Relaxed structures: SrCaF4

Biaxial strain was applied to SrCaF4 in the (0001) plane. Positive strain is tensile. Indices refer to the conventional cell of the ordered crystal (R-3m). On the cubic axes of the simpler crystal in which Ca and Sr aren't told apart, (0001) is of the type {111}. The atoms and the rest of the lattice relaxed, so that the only stress is the imposed one.

SrCaF4 (R-3m), -1.5% biaxial strain in the (0001) plane, relaxed in PBEsol (Quantum ESPRESSO):
{"group": "R-3m", "cell": {"a": 3.901, "c": 19.593}, "sites": [["Ca", "3a", 0, 0, 0], ["F", "6c", 0, 0, 0.12], ["F", "6c", 0, 0, 0.3717], ["Sr", "3b", 0, 0, 0.5]]}

SrCaF4 (R-3m), +1.5% biaxial strain in the (0001) plane, relaxed in PBEsol (Quantum ESPRESSO):
{"group": "R-3m", "cell": {"a": 4.02, "c": 19.048}, "sites": [["Ca", "3a", 0, 0, 0], ["F", "6c", 0, 0, 0.1215], ["F", "6c", 0, 0, 0.3701], ["Sr", "3b", 0, 0, 0.5]]}

SrCaF4 (R-3m), +3% biaxial strain in the (0001) plane, relaxed in PBEsol (Quantum ESPRESSO):
{"group": "R-3m", "cell": {"a": 4.08, "c": 18.808}, "sites": [["Ca", "3a", 0, 0, 0], ["F", "6c", 0, 0, 0.1223], ["F", "6c", 0, 0, 0.3693], ["Sr", "3b", 0, 0, 0.5]]}

SrCaF4 (R-3m), +3% biaxial strain in the (0001) plane, other dimensions held, relaxed in PBEsol (Quantum ESPRESSO):
{"group": "R-3m", "cell": {"a": 4.08, "c": 19.317}, "sites": [["Ca", "3a", 0, 0, 0], ["F", "6c", 0, 0, 0.1214], ["F", "6c", 0, 0, 0.3705], ["Sr", "3b", 0, 0, 0.5]]}
